Relaxed structures: MoGaO4

One point defect at a time was put into MoGaO4: Mo-on-Ga antisite; Ga-on-Mo antisite; H interstitial. The perfect cell has 36 atoms. Its lattice was held, and the atoms relaxed.

A neutral Mo-on-Ga antisite in MoGaO4 (I41md), 36-atom cell, spin-polarized, relaxed in PBEsol (doubtful):
36
Lattice="0 6.4771 0 6.4771 0 0 -3.2386 -3.2386 -9.0604" pbc="T T T"
O 3.239 -1.963 -9.032
Ga 3.239 0 -9.043
O 3.239 1.963 -9.032
Ga 0 0 -7.584
O -1.279 3.239 -7.582
O 1.279 3.239 -7.582
Mo 3.239 3.239 -7.61
O -1.96 0 -7.513
O 1.96 0 -7.513
Mo 3.239 0 -6.094
Ga 0 3.239 -6.06
O 3.239 -1.977 -5.991
O 0 -1.287 -6.021
O 0 1.287 -6.021
O 3.239 1.977 -5.991
Mo 0 0 -4.598
O 1.959 0 -4.594
O 4.519 0 -4.594
O -1.306 3.239 -4.522
O 1.306 3.239 -4.522
Mo 3.239 3.239 -4.358
O 0 1.272 -3.085
O 0 5.205 -3.085
Ga 3.239 0 -3.026
O 3.239 1.832 -3.011
Mo 0 3.239 -3.017
O 3.239 4.645 -3.011
Mo 3.239 3.239 -1.63
Ga 0 0 -1.519
O 1.952 0 -1.471
O 4.525 0 -1.471
O 1.281 3.239 -1.543
O 5.196 3.239 -1.543
Mo 3.239 0 -0.065
O 3.239 1.975 -0.066
O 3.239 4.502 -0.066

A neutral Ga-on-Mo antisite in MoGaO4 (I41md), 36-atom cell, spin-polarized, relaxed in r2SCAN:
36
Lattice="0 6.4009 0 6.4009 0 0 -3.2004 -3.2004 -9.3203" pbc="T T T"
O 3.2 -1.874 -9.296
O 0 -1.246 -9.31
O 0 1.246 -9.31
O 3.2 1.874 -9.296
Ga 3.2 3.2 -7.881
Ga 0 0 -7.795
O -1.245 3.2 -7.848
O 1.245 3.2 -7.848
O -1.935 0 -7.658
O 1.935 0 -7.658
Mo 3.2 0 -6.387
Ga 0 3.2 -6.281
O 3.2 -1.874 -6.164
O 0 -1.24 -6.227
O 0 1.24 -6.227
O 3.2 1.874 -6.164
Mo 0 0 -4.762
O -1.246 3.2 -4.714
O 1.246 3.2 -4.714
Ga 3.2 3.2 -4.696
O 1.896 0 -4.629
O 4.505 0 -4.629
Mo 0 3.2 -3.278
Ga 3.2 0 -3.099
O 3.2 1.931 -3.123
O 3.2 4.469 -3.123
O 0 1.301 -3.038
O 0 5.1 -3.038
Mo 3.2 3.2 -1.659
O 1.311 3.2 -1.583
O 5.09 3.2 -1.583
Ga 0 0 -1.421
O 1.964 0 -1.442
O 4.436 0 -1.442
Ga 0 3.2 -0.142
Mo 3.2 0 -0.013

A neutral Ga-on-Mo antisite in MoGaO4 (I41md), 36-atom cell, spin-polarized, relaxed in PBEsol (doubtful):
36
Lattice="0 6.4771 0 6.4771 0 0 -3.2386 -3.2386 -9.0604" pbc="T T T"
O 3.239 -1.904 -9.053
O 3.239 1.904 -9.053
Ga 0 0 -7.553
O -1.248 3.239 -7.626
O 1.248 3.239 -7.626
Ga 3.239 3.239 -7.63
O -1.95 0 -7.477
O 1.95 0 -7.477
Mo 3.239 0 -6.131
Ga 0 3.239 -6.084
O 3.239 -1.918 -6.032
O 0 -1.274 -5.976
O 0 1.274 -5.976
O 3.239 1.918 -6.032
Mo 0 0 -4.566
Ga 3.239 3.239 -4.6
O 1.955 0 -4.543
O 4.522 0 -4.543
O -1.276 3.239 -4.494
O 1.276 3.239 -4.494
Mo 0 3.239 -3.106
Ga 3.239 0 -3.01
O 0 1.266 -3.047
O 3.239 1.964 -2.995
O 3.239 4.513 -2.995
O 0 5.211 -3.047
O 1.289 3.239 -1.61
Mo 3.239 3.239 -1.593
O 5.188 3.239 -1.61
Ga 0 0 -1.384
O 1.982 0 -1.445
O 4.495 0 -1.445
O 3.239 1.985 -0.052
O 3.239 4.492 -0.052
Mo 3.239 0 -0.016
Ga 0 3.239 -0.034

A neutral H interstitial in MoGaO4 (I41md), 36-atom cell, spin-polarized, relaxed in r2SCAN:
37
Lattice="0 6.4009 0 6.4009 0 0 -3.2004 -3.2004 -9.3203" pbc="T T T"
O 0.071 -1.298 -9.279
O 0.003 1.322 -9.28
H -1.75 -1.194 -7.875
Mo 3.15 3.129 -7.865
O -1.872 -0.222 -7.836
O 2.01 0.01 -7.777
Ga 0.121 0.073 -7.806
O -1.285 3.296 -7.78
O 1.285 3.172 -7.735
O -0.034 1.25 -6.257
Ga -0.033 3.213 -6.264
O 3.209 -1.966 -6.219
O 0.033 -1.223 -6.247
Mo 3.132 -0.041 -6.214
O 3.293 1.903 -6.247
Mo -0.02 0.002 -4.789
O -1.241 3.214 -4.701
O 1.241 3.173 -4.723
Ga 3.2 3.178 -4.719
O 1.896 0.02 -4.615
O 4.477 -0.02 -4.607
Mo 0.006 3.193 -3.273
O 3.203 1.956 -3.162
O 3.176 4.438 -3.164
Ga 3.207 -0.003 -3.106
O -0.005 1.311 -3.054
O 0.021 5.084 -3.06
Mo 3.185 3.205 -1.721
Ga -0.006 -0.016 -1.557
O 1.953 0.011 -1.59
O 4.447 -0.022 -1.594
O 1.318 3.172 -1.493
O 5.078 3.208 -1.529
Mo 3.186 0.024 -0.142
Ga 6.348 3.161 -0.059
O 6.379 1.211 -0.025
O 0.04 5.102 -0.015

A neutral H interstitial in MoGaO4 (I41md), 36-atom cell, spin-polarized, relaxed in PBEsol:
37
Lattice="0 6.4771 0 6.4771 0 0 -3.2386 -3.2386 -9.0604" pbc="T T T"
O -3.198 1.923 -9.056
H -1.772 -1.214 -7.67
O -1.885 -0.227 -7.61
O 2.017 0.009 -7.563
Ga 0.123 0.076 -7.559
O 1.27 3.207 -7.587
Mo 3.215 3.188 -7.625
O -1.28 3.331 -7.609
O 3.216 -1.981 -6.111
O 3.301 1.902 -6.139
Ga -0.005 3.242 -6.052
O 0.032 -1.266 -6.037
Mo 3.169 -0.034 -6.006
O -0.034 1.283 -6.042
Mo -0.041 -0.014 -4.583
O 1.943 0.011 -4.533
O 4.503 -0.032 -4.547
O 1.297 3.212 -4.536
Ga 3.254 3.224 -4.546
O -1.278 3.251 -4.528
O -0.012 1.273 -3.064
Mo 0.018 3.227 -3.103
O 0.019 5.192 -3.062
Ga 3.234 0.002 -2.999
O 3.247 1.957 -3.011
O 3.218 4.518 -3.01
O 1.268 3.212 -1.553
Mo 3.227 3.247 -1.588
O 5.191 3.252 -1.586
Ga 0.015 -0.012 -1.522
O 1.966 0.014 -1.487
O 4.528 -0.025 -1.495
Mo 3.259 0.022 -0.077
Ga 6.416 3.214 -0.062
O 6.448 1.251 -0.007
O 3.292 1.973 -0.049
O 3.225 4.523 -0.041
